Computed properties of Cu2SnO4 (I-42m)

Cu2SnO4 was derived from Cu2SiO4 (I-42m) by replacing Si by Sn.

How was it computed?
r2SCAN: meta-GGA DFT (VASP), gave the structure
PBEsol: plane-wave DFT (GPAW), relaxed for itself
PBEsol+U: plane-wave DFT (VASP; U = 5.2 eV on Cu d), relaxed for itself
SevenNet-l3i5: machine-learned potential, relaxed for itself

Computing times, on virtual CPUs of a shared Intel Xeon server
Method | k-points | One run
r2SCAN (VASP) | 11×11×11 | not given
r2SCAN (GPAW) | 11×11×11 | 2.7 min on 8 CPUs
PBEsol (GPAW) | 11×11×11 | 2.4 min on 4 CPUs
PBEsol+U (VASP) | 11×11×11 | not given
r2SCAN+rVV10 (VASP) | 11×11×11 | not given
HSE06 (VASP) | 6×6×6 | not given
SevenNet-l3i5 | n/a | under 1 s on 1 CPU
One run is the wall time to compute the 7-atom cell from scratch, at fixed geometry with those k-points, plus any analysis of its bands, orbitals and charges, which differs between methods.

The density of states is a broadened average over interpolated bands, and can be 20% or more from the value at the Fermi level itself.

Where are the atoms?
The crystal is tetragonal (I-42m). Its primitive cell in extended XYZ format, in Å:
7
Lattice="-2.675 2.675 3.0126 2.675 -2.675 3.0126 2.675 2.675 -3.0126" pbc="T T T"
O 1.549 1.549 1.192
O -1.126 1.126 1.82
O 1.126 -1.126 1.82
O 1.126 1.126 4.205
Sn 0 0 3.013
Cu 2.675 0 1.506
Cu 0 2.675 1.506

What is known of its stability?
At 0 K, SevenNet-l3i5 finds no imaginary vibration in a supercell of 56 atoms.

What does the calculation predict?
Method | Formation energy (eV/atom) | Volume per atom (Å³) | Bulk modulus (GPa) | Density of states at E_F (states/eV per atom)
r2SCAN | −0.924 | 12.32 | n/a | 0.32
PBEsol | −0.792 | 12.26 | n/a | 0.33
PBEsol+U | n/a | 12.05 | n/a | 0.30
SevenNet-l3i5 | −0.757 | 13.37 | 60 | n/a

It has no band gap in r2SCAN, and the states at the Fermi level are mainly Cu d and O p.